Relaxed structures: TaS2

Sheets with different numbers of (0001) layers were taken from layered TaS2, stacked as in the bulk. Each sheet stands free in vacuum, and its atoms and in-plane lattice relaxed.

A sheet of TaS2 (P-3m1), 1 layer, relaxed in PBE+D3(BJ) (GPAW):
3
Lattice="3.3433 0 0 -1.6717 2.8954 0 0 0 16.0944" pbc="T T F"
S 0 1.93 6.502
Ta 0 0 8.047
S 1.672 0.965 9.592

A sheet of TaS2 (P-3m1), 1 layer, relaxed in LDA (VASP):
3
Lattice="3.307 0 0 -1.6535 2.8639 0 0 0 16.0944" pbc="T T F"
S 0 1.909 6.516
Ta 0 0 8.047
S 1.653 0.955 9.578

A sheet of TaS2 (P-3m1), 1 layer, relaxed in optB88-vdW (CP2K):
3
Lattice="3.3805 0 0 -1.6902 2.9276 0 0 0 16.0944" pbc="T T F"
S 0 1.952 6.517
Ta 0 0 8.047
S 1.69 0.976 9.577

A sheet of TaS2 (P-3m1), 2 layers, relaxed in PBE+D3(BJ) (GPAW):
6
Lattice="3.3355 0 0 -1.6678 2.8887 0 0 0 21.8677" pbc="T T F"
S 0 1.926 6.49
Ta 0 0 8.042
S 1.668 0.963 9.583
S 0 1.926 12.284
Ta 0 0 13.826
S 1.668 0.963 15.377

A sheet of TaS2 (P-3m1), 2 layers, relaxed in LDA (VASP):
6
Lattice="3.3017 0 0 -1.6508 2.8594 0 0 0 21.8677" pbc="T T F"
S 0 1.906 6.541
Ta 0 0 8.079
S 1.651 0.953 9.613
S 0 1.906 12.255
Ta 0 0 13.789
S 1.651 0.953 15.326

A sheet of TaS2 (P-3m1), 2 layers, relaxed in optB88-vdW (CP2K):
6
Lattice="3.3801 0 0 -1.6901 2.9273 0 0 0 21.8677" pbc="T T F"
S 0 1.952 6.419
Ta 0 0 7.951
S 1.69 0.976 9.48
S 0 1.952 12.388
Ta 0 0 13.916
S 1.69 0.976 15.449

A sheet of TaS2 (P-3m1), 4 layers, relaxed in PBE+D3(BJ) (GPAW):
12
Lattice="3.3318 0 0 -1.6659 2.8854 0 0 0 33.4143" pbc="T T F"
S 0 1.924 6.471
Ta 0 0 8.025
S 1.666 0.962 9.567
S 0 1.924 12.266
Ta 0 0 13.813
S 1.666 0.962 15.358
S 0 1.924 18.056
Ta 0 0 19.602
S 1.666 0.962 21.148
S 0 1.924 23.847
Ta 0 0 25.39
S 1.666 0.962 26.943

A sheet of TaS2 (P-3m1), 4 layers, relaxed in LDA (VASP):
12
Lattice="3.2989 0 0 -1.6494 2.8569 0 0 0 33.4143" pbc="T T F"
S 0 1.905 6.574
Ta 0 0 8.114
S 1.649 0.952 9.649
S 0 1.905 12.297
Ta 0 0 13.838
S 1.649 0.952 15.376
S 0 1.905 18.038
Ta 0 0 19.577
S 1.649 0.952 21.117
S 0 1.905 23.766
Ta 0 0 25.3
S 1.649 0.952 26.84

A sheet of TaS2 (P-3m1), 4 layers, relaxed in optB88-vdW (CP2K):
12
Lattice="3.3807 0 0 -1.6904 2.9278 0 0 0 33.4143" pbc="T T F"
S 0 1.952 6.247
Ta 0 0 7.78
S 1.69 0.976 9.307
S 0 1.952 12.201
Ta 0 0 13.731
S 1.69 0.976 15.261
S 0 1.952 18.153
Ta 0 0 19.683
S 1.69 0.976 21.213
S 0 1.952 24.107
Ta 0 0 25.635
S 1.69 0.976 27.167
